Trigonal Nb2Cu3Ag from first principles

This crystal was built from Ti2Co3Ag (R-3m; itself made from TiCo2 by substitution) by replacing Ti by Nb, then replacing Co by Cu.

The geometry is from PBE (VASP, 500 eV cutoff) under symmetry constraints. Values from the machine-learned potential PET-OMat-S follow a separate relaxation.

Computing times, on virtual CPUs of a shared server
Method | k-points | One run
PBE (VASP) | 9×9×9 | 2.9 min on 1 CPU
MS2 (VASP) | 9×9×9 | 6.1 min on 4 CPUs
PET-OMat-S | n/a | under 1 s on 1 CPU
One run is the wall time to compute the 6-atom cell from scratch, at fixed geometry with those k-points, plus any analysis of its bands, orbitals and charges, which differs between methods.

The density of states is a broadened average over interpolated bands, and can be 20% or more from the value at the Fermi level itself.

The crystal is trigonal, R-3m (No. 166, hexagonal axes), with a = 4.989 Å, c = 12.495 Å. Its sites are Nb 6c (0, 0, 0.3787); Cu 9d (0, 1/2, 1/2); Ag 3a (0, 0, 0).

At 0 K, PET-OMat-S finds no imaginary vibration in a supercell of 48 atoms. In PBE it is unstable against its elements.

Method | Formation energy (eV/atom) | Volume per atom (Å³) | Bulk modulus (GPa) | Density of states at E_F (states/eV per atom)
PBE | 0.264 | 14.96 | n/a | 1.65
PET-OMat-S | 0.239 | 14.97 | 148 | n/a

It has no band gap in PBE, and the states at the Fermi level are mainly Nb d and Cu d. Local-orbital LDA in the program SIESTA disagrees on the volume per atom, giving 13.88 Å³.